Computed properties of Ag2Cr2O7 (C2/m)

The starting structure is a calculated one from the Alexandria database (agm003326095).

How was it computed?
The geometry is from r2SCAN (VASP, 520 eV cutoff) under symmetry constraints. Single-point runs followed with the hybrid HSE06 (VASP). Values from PBEsol (VASP) and the machine-learned potential SevenNet-0 follow a separate relaxation.

Computing times, on virtual CPUs of a shared Intel Xeon server
Method | k-points | One run
r2SCAN (VASP) | 6×6×7 | not given
r2SCAN (GPAW) | 6×6×7 | 10 min on 8 CPUs
PBEsol (VASP) | 6×6×7 | not given
MS0 (VASP) | 6×6×7 | not given
B3LYP (VASP) | 3×3×4 | not given
HSE06 (VASP) | 3×3×4 | not given
SevenNet-0 | n/a | under 1 s on 1 CPU
PBEsol+DMFT (w2dynamics) | 8×6×6 | not given
One run is the wall time to compute the 11-atom cell from scratch, at fixed geometry with those k-points, plus any analysis of its bands, orbitals and charges, which differs between methods. DMFT's k-points and times are for primitive cells, which can have fewer atoms, and one run covers its bands and all the iterations of its loop.

The properties listed below are for a state with no moment on Cr.

Where are the atoms?
The crystal is monoclinic (C2/m). Its primitive cell in POSCAR format:
Ag2Cr2O7
1.0
3.6621 -4.5203 0.0554
3.6621 4.5203 0.0554
-1.1909 0 4.7501
O Cr Ag
7 2 2
Direct
0 0 0.5
0.3811 0.3811 0.702
0.6189 0.6189 0.298
0.0814 0.3798 0.222
0.9186 0.6202 0.778
0.6202 0.9186 0.778
0.3798 0.0814 0.222
0.2167 0.2167 0.4096
0.7833 0.7833 0.5904
0.6958 0.3042 0
0.3042 0.6958 0

Cr has 4 O at 1.65 to 1.74 Å; Ag has 6 O at 2.27 to 2.50 Å.

What does the calculation predict?
Property | r2SCAN | HSE06 | PBEsol | SevenNet-0
Band gap (eV) | 0.90 | 1.75 | 0.75 | n/a
Formation energy (eV/atom) | −1.324 | n/a | −1.336 | n/a
Volume per atom (Å³) | 14.35 | n/a | 14.06 | 16.01

In r2SCAN the gap is indirect; the valence edge is mainly Ag d and O p; the conduction edge is mainly Cr d. Dynamical mean-field theory (PBEsol+DMFT in w2dynamics; U = 5.7 eV and J = 0.7 eV on Cr d; a static U of 8 eV on O p) describes the paramagnet at 600 K. Such results depend on U and J, and a gap is typically 0.6 eV off. The paramagnet is an insulator, whose states are 10% Cr d just below the gap and 54% just above. It has a gap of about 0.5 eV and no large unscreened d moment.

What is known of its stability?
At 0 K, SevenNet-0 finds it unstable against strain.